Relaxed structures: Hf3ZrS8

The amount of As in Hf3ZrS8 was varied, by putting it in place of one S atom (site 4 of 4) in cells of 24 and 12 atoms. In each cell the atoms and the lattice relaxed.

Hf3ZrS8 (C2/m), relaxed in r2SCAN+D3(BJ):
{"group": "C2/m", "cell": {"a": 24.302, "b": 3.641, "c": 6.303, "beta": 105.02}, "sites": [["Hf", "2a", 0, 0, 0], ["Hf", "4i", 0.25, 0.5, 0.75], ["S", "4i", 0.0614, 0.5, 0.2253], ["S", "4i", 0.0616, 0, 0.7309], ["S", "4i", 0.189, 0, 0.5224], ["S", "4i", 0.189, 0.5, 0.0224], ["Zr", "2d", 0, 0.5, 0.5]]}

Hf3ZrS8 (C2/m), relaxed in rVV10:
{"group": "C2/m", "cell": {"a": 24.229, "b": 3.678, "c": 6.367, "beta": 105.22}, "sites": [["Hf", "2a", 0, 0, 0], ["Hf", "4i", 0.25, 0.5, 0.75], ["S", "4i", 0.0624, 0.5, 0.898], ["S", "4i", 0.0626, 0, 0.3936], ["S", "4i", 0.1879, 0, 0.8546], ["S", "4i", 0.188, 0.5, 0.3546], ["Zr", "2d", 0, 0.5, 0.5]]}

As substituting for S (site 4 of 4) in Hf3ZrS8 (C2/m), 6.25% As, relaxed in r2SCAN+D3(BJ):
24
Lattice="0.005 7.2854 0.002 -1.5977 -3.6421 6.1078 12.0856 -1.8133 -0.1263" pbc="T T T"
S 4.525 1.827 0.086
S 4.54 5.469 0.079
S 1.145 1.814 1.365
S 1.15 5.468 1.365
S 10.169 -1.814 1.519
Hf 5.638 0.003 1.465
As 9.991 1.831 1.495
Hf 5.641 3.649 1.466
S 6.754 -1.817 2.843
S 6.771 1.825 2.835
Zr -0.777 -1.822 3.058
S 3.734 0.015 3.147
Zr -0.778 1.822 3.058
S 3.738 3.639 3.148
Hf 4.839 -1.817 4.515
S 0.355 0.001 4.463
Hf 4.87 1.826 4.526
S 0.343 3.641 4.462
S 9.365 -3.633 4.623
S 9.366 0.009 4.625
S 5.964 -3.628 5.905
S 5.967 -0.007 5.906
Hf 10.483 1.83 5.979
Hf -1.562 0 6.105

As substituting for S (site 4 of 4) in Hf3ZrS8 (C2/m), 6.25% As, relaxed in rVV10:
24
Lattice="0.0039 7.3607 0.0019 -1.6134 -3.6795 6.171 12.0865 -1.8338 -0.1595" pbc="T T T"
S 4.501 1.845 0.069
S 4.517 5.525 0.06
S 1.164 1.832 1.382
S 1.168 5.526 1.383
S 10.151 -1.834 1.507
Hf 5.629 0.001 1.463
As 9.957 1.849 1.479
Hf 5.63 3.687 1.464
S 6.78 1.843 2.847
S 6.763 -1.836 2.856
Zr -0.776 -1.842 3.091
Zr -0.778 1.841 3.091
S 3.703 0.016 3.162
S 3.706 3.675 3.163
Hf 4.82 -1.836 4.543
S 0.368 0.001 4.509
S 0.352 3.678 4.508
S 9.34 -3.672 4.637
S 9.34 0.005 4.639
Hf 4.861 1.845 4.557
S 5.965 -3.664 5.952
S 5.968 -0.009 5.953
Hf 10.466 1.847 6.008
Hf -1.569 0 6.17

As substituting for S (site 4 of 4) in Hf3ZrS8 (C2/m), 12.5% As, relaxed in r2SCAN+D3(BJ) (doubtful):
12
Lattice="0 3.6015 0 1.6031 0 -6.1487 -12.1894 -1.8008 0.1156" pbc="T T T"
S -6.021 0 -5.952
S -9.416 0 -4.651
Hf -4.912 1.801 -4.552
As -0.513 0 -4.532
S -3.785 0 -3.163
Zr -11.342 0 -2.931
S -6.822 1.801 -2.866
S -10.193 1.801 -1.554
Hf -5.7 0 -1.481
S -1.094 1.801 -1.357
S -4.585 1.801 -0.077
Hf -12.125 1.801 0.109

As substituting for S (site 4 of 4) in Hf3ZrS8 (C2/m), 12.5% As, relaxed in rVV10:
12
Lattice="0 3.642 0 1.6176 0 -6.2048 -12.1951 -1.821 0.1439" pbc="T T T"
Hf -10.508 1.821 -6.058
S -6.033 0 -6.005
S -9.384 0 -4.656
As -0.537 0 -4.563
Hf -4.912 1.821 -4.589
S -3.763 0 -3.189
Zr -11.329 0 -2.922
S -6.841 1.821 -2.886
Hf -5.7 0 -1.49
S -10.17 1.821 -1.533
S -1.105 1.821 -1.362
S -4.57 1.821 -0.07
